Relaxed structures: Fe2AlB2

Biaxial strain was applied to Fe2AlB2 in the (100) plane. Positive strain is tensile. The atoms and the rest of the lattice relaxed, so that the only stress is the imposed one.

Fe2AlB2 (Cmmm), -1% biaxial strain in the (100) plane, spin-polarized, relaxed in PBE (VASP):
{"group": "Cmmm", "cell": {"a": 2.933, "b": 10.911, "c": 2.824}, "sites": [["Al", "2a", 0, 0, 0], ["B", "4i", 0, 0.2064, 0], ["Fe", "4j", 0, 0.3543, 0.5]]}

Fe2AlB2 (Cmmm), -0.5% biaxial strain in the (100) plane, spin-polarized, relaxed in PBE (VASP):
{"group": "Cmmm", "cell": {"a": 2.924, "b": 10.966, "c": 2.838}, "sites": [["Al", "2a", 0, 0, 0], ["B", "4i", 0, 0.2063, 0], ["Fe", "4j", 0, 0.354, 0.5]]}

Fe2AlB2 (Cmmm), +0.5% biaxial strain in the (100) plane, spin-polarized, relaxed in PBE (VASP):
{"group": "Cmmm", "cell": {"a": 2.906, "b": 11.076, "c": 2.867}, "sites": [["Al", "2a", 0, 0, 0], ["B", "4i", 0, 0.2063, 0], ["Fe", "4j", 0, 0.3533, 0.5]]}

Fe2AlB2 (Cmmm), +1% biaxial strain in the (100) plane, spin-polarized, relaxed in PBE (VASP):
{"group": "Cmmm", "cell": {"a": 2.897, "b": 11.131, "c": 2.881}, "sites": [["Al", "2a", 0, 0, 0], ["B", "4i", 0, 0.2063, 0], ["Fe", "4j", 0, 0.353, 0.5]]}

Fe2AlB2 (Cmmm), +1% biaxial strain in the (100) plane, other dimensions held, spin-polarized, relaxed in PBE (VASP):
{"group": "Cmmm", "cell": {"a": 2.915, "b": 11.131, "c": 2.881}, "sites": [["Al", "2a", 0, 0, 0], ["B", "4i", 0, 0.2065, 0], ["Fe", "4j", 0, 0.3529, 0.5]]}
